Orthorhombic NiCdO4 from first principles

The starting structure is that of CuO2 (Fd-3m), with Cu replaced by equal parts of Ni and Cd in one ordered arrangement.

The geometry is from PBEsol (VASP, 520 eV cutoff) under symmetry constraints. Single-point runs followed with PBE+U (GPAW; U = 6.2 eV on Ni 3d). Values from the machine-learned potential PET-OMAD-S follow a separate relaxation.

Computing times, on virtual CPUs of a shared server
Method | k-points | One run
PBEsol (VASP) | 7×7×7 | not given
PBE+U (GPAW) | 7×7×7 | 15 min on 8 CPUs
PET-OMAD-S | n/a | under 1 s on 1 CPU
One run is the wall time to compute the 12-atom cell from scratch, at fixed geometry with those k-points, plus any analysis of its bands, orbitals and charges, which differs between methods.

A machine-learned potential finds that this structure, once disturbed, distorts and gains at least 23 meV per atom. The density of states is a broadened average over interpolated bands, and can be 20% or more from the value at the Fermi level itself. The properties listed below are for a state with no moment on Ni.

The crystal is orthorhombic (Imma). Its primitive cell in POSCAR format:
NiCdO4
1.0
-2.5934 3.561 4.7624
2.5934 -3.561 4.7624
2.5934 3.561 -4.7624
O Ni Cd
8 2 2
Direct
0.1885 0.3011 0.6126
0.1885 0.5759 0.8874
0.8115 0.6989 0.3874
0.1353 0.2102 0.925
0.8115 0.4241 0.1126
0.7852 0.2102 0.575
0.8647 0.7898 0.075
0.2148 0.7898 0.425
0 0 0.5
0 0.5 0
0.5 0 0.5
0 0 0

Property | Method and value
Band gap (eV) | PBEsol gives 0.00, PBE+U gives 0.30
Formation energy (eV/atom) | PBEsol gives −0.597
Volume per atom (Å³) | PBEsol gives 14.66, PET-OMAD-S gives 14.46
Bulk modulus (GPa) | PET-OMAD-S gives 41
Density of states within 0.4 eV of E_F (states/eV per atom) | PBEsol gives 0.30
Highest phonon at Γ (cm⁻¹) | PET-OMAD-S gives 846

It has no band gap in PBEsol, and the states at the Fermi level are mainly O p and Ni d.

At 0 K, local-orbital LDA in the program CP2K finds it unstable, with imaginary vibration at the zone centre (down to 36i cm⁻¹).